Computed properties of Ga2Ru (P4/mmm)

This crystal was derived from Al2Cu (P4/mmm) by replacing Al by Ga, then replacing Cu by Ru.

How was it computed?
We optimised the atoms and lattice with plane-wave PBEsol in ABINIT, keeping the symmetry. For comparison we relaxed it with the machine-learned potential SevenNet-l3i5 and PBE (VASP).

Computing times, on virtual CPUs of a shared server
Method | k-points | One run
PBEsol (ABINIT) | 9×9×13 | 3.1 min on 2 CPUs
PBE (VASP) | 9×9×13 | not given
rSCAN (VASP) | 9×9×13 | not given
SevenNet-l3i5 | n/a | under 1 s on 1 CPU
One run is the wall time to compute the 3-atom cell from scratch, at fixed geometry with those k-points, plus any analysis of its bands, orbitals and charges, which differs between methods.

The density of states is a broadened average over interpolated bands, and can be 20% or more from the value at the Fermi level itself. The Fermi velocity is from interpolated bands, which at times puts it 10 to 20% too low.

Where are the atoms?
{"space_group": "P4/mmm (No. 123)", "abc_angstrom": [4.182, 4.182, 2.845], "angles": [90, 90, 90], "sites": [["Ga", "2e", 0, 0.5, 0.5], ["Ru", "1a", 0, 0, 0]]}

What is known of its stability?
At 0 K, PBEsol in the program VASP finds no imaginary vibration at the zone centre.

What does the calculation predict?
Property | PBEsol | SevenNet-l3i5 | PBE
Formation energy (eV/atom) | −0.307 | −0.434 | −0.294
Volume per atom (Å³) | 16.58 | 17.08 | 17.25
Bulk modulus (GPa) | n/a | 132 | n/a
Density of states at E_F (states/eV per atom) | 0.36 | n/a | 0.37
Highest phonon at Γ (cm⁻¹) | n/a | 288 | 267
Mean Fermi velocity (10⁵ m/s) | 8.6 | n/a | 8.3

It has no band gap in PBEsol, and the states at the Fermi level are mainly Ru d.

What has been measured?
A sample of this composition has been made, with a cell that fits Fddd (Takagiwa et al., 2010).